Relaxed structures: MoCoNi2

In MoCoNi2, every Ni atom was replaced by Fe, Cu, Pd or Pt. Each began in the structure of MoCoNi2, and the atoms and the lattice relaxed within its symmetry.

MoCoNi2 (P4/mmm), relaxed in r2SCAN (VASP):
{"group": "P4/mmm", "cell": {"a": 3.511, "c": 3.739}, "sites": [["Co", "1c", 0.5, 0.5, 0], ["Mo", "1a", 0, 0, 0], ["Ni", "2e", 0, 0.5, 0.5]]}

MoCoFe2 (P4/mmm), spin-polarized, relaxed in r2SCAN (VASP) (doubtful):
{"group": "P4/mmm", "cell": {"a": 3.585, "c": 3.769}, "sites": [["Co", "1c", 0.5, 0.5, 0], ["Fe", "2e", 0, 0.5, 0.5], ["Mo", "1a", 0, 0, 0]]}

MoCoCu2 (P4/mmm), spin-polarized, unstable to distortion according to a learned potential, relaxed in r2SCAN (VASP) (doubtful):
{"group": "P4/mmm", "cell": {"a": 3.626, "c": 3.853}, "sites": [["Co", "1c", 0.5, 0.5, 0], ["Cu", "2e", 0, 0.5, 0.5], ["Mo", "1a", 0, 0, 0]]}

MoCoPd2 (P4/mmm), spin-polarized, unstable to distortion according to a learned potential, relaxed in r2SCAN (VASP) (doubtful):
{"group": "P4/mmm", "cell": {"a": 3.783, "c": 3.926}, "sites": [["Co", "1c", 0.5, 0.5, 0], ["Mo", "1a", 0, 0, 0], ["Pd", "2e", 0, 0.5, 0.5]]}

MoCoPt2 (P4/mmm), spin-polarized, relaxed in r2SCAN (VASP) (doubtful):
{"group": "P4/mmm", "cell": {"a": 3.818, "c": 3.931}, "sites": [["Co", "1c", 0.5, 0.5, 0], ["Mo", "1a", 0, 0, 0], ["Pt", "2e", 0, 0.5, 0.5]]}

MoCoCu2 (P4/mmm), held on the lattice of MoCoNi2, spin-polarized, relaxed in PBEsol (GPAW):
{"group": "P4/mmm", "cell": {"a": 3.51, "c": 3.706}, "sites": [["Co", "1c", 0.5, 0.5, 0], ["Cu", "2e", 0, 0.5, 0.5], ["Mo", "1a", 0, 0, 0]]}

MoCoCu2 (P4/mmm), held on the lattice of MoCoNi2, spin-polarized, relaxed in r2SCAN (VASP) (doubtful):
{"group": "P4/mmm", "cell": {"a": 3.511, "c": 3.739}, "sites": [["Co", "1c", 0.5, 0.5, 0], ["Cu", "2e", 0, 0.5, 0.5], ["Mo", "1a", 0, 0, 0]]}
